Crystal record: FeHf2O5 (Cmcm)

The starting structure is that of FeTi2O5 (Cmcm), with Ti replaced by Hf. With Hf_pv and the usual pseudopotentials for O and N, hafnium's oxides and nitrides have formation energies up to about 0.1 eV per atom more negative than with more precise ones.

VASP relaxed the atoms and the lattice in PBE+U, with PBE PAW potentials (O, Fe_pv, Hf_pv), a 520 eV cutoff, Gaussian smearing of 0.05 eV, U = 5.3 eV on Fe d and 6×6×2 k-points along the computed cell's own vectors. r2SCAN was run once at that geometry, with no U, from the same starting spins. The spins are collinear and spin–orbit coupling is left out, so no moment has an orbital part. An atom's moment is the part within a sphere round it, so the atoms' moments needn't add up to the cell's. In a test, such moments on V to Ni lay typically 0.2 to 0.4 μB from measured ordered moments. In a test, a search of spin orders like the one below ended with antiparallel spins for three in four known antiferromagnets, and with parallel ones for seven in eight ferromagnets.

Computing times, on virtual CPUs of a shared server
Method | k-points | Work | Runs | Total CPU time
PBE+U (VASP) | 6×6×2 | 1 cell of 16 atoms, relaxed | 4 | 58 min
r2SCAN (VASP) | 6×6×2 | 1 cell of 16 atoms, fixed geometry | 1 | 44 min
A total includes any relaxation, mostly from another method's geometry, and further runs for band edges, spin states, other properties or references, whose cells and meshes can differ.

The PBE+U formation energy is against the pure elements, each relaxed by the same method but with no U on Fe. It includes the fitted corrections of Wang et al. (2021) that the Materials Project uses: −0.687 eV for each O and −2.256 eV for each Fe. In a test on known compounds, such values lay typically 0.05 eV per atom from measured enthalpies, and over 0.18 in one case of ten. It doesn't show whether the crystal is stable against other compounds.

The crystal is orthorhombic, Cmcm (No. 63), with a = 3.983 Å, b = 10.444 Å, c = 10.572 Å. These and the sites are of the conventional cell, and the computed one has 16 atoms.

Element | Site | Position | Spin moment in PBE+U (μB) | Spin moment in r2SCAN (μB)
O | 8f | 0, 0.6918, 0.0617 | 0.02 | 0.03
O | 8f | 0, 0.0474, 0.6120 | 0.02 | 0.04
O | 4c | 0, 0.2161, 1/4 | 0.03 | 0.07
Fe | 4c | 0, 0.1854, 3/4 | 3.75 | 3.65
Hf | 8f | 0, 0.1371, 0.0668 | 0.01 | 0.01

Net spin moment of the 16-atom cell: PBE+U gives 8.00 μB, r2SCAN gives 8.00 μB
Formation energy: PBE+U gives −3.381 eV/atom
Volume: PBE+U gives 13.74 Å³ per atom

In PBE+U the state given has parallel spins, and a gap at the computed k-points. Its spins started with sizes of 5 μB on Fe. The crystal was first relaxed from a start with parallel spins, and one other pattern of signs was then tried at that geometry. The first state is the one given. The other had antiparallel spins that cancel, and lay within 1 meV per atom of Fe of it, above or below. So small a difference leaves the true order open. The relaxation kept the symmetry of the atoms and their starting spins. Any distortions of under 0.02 Å were then averaged out.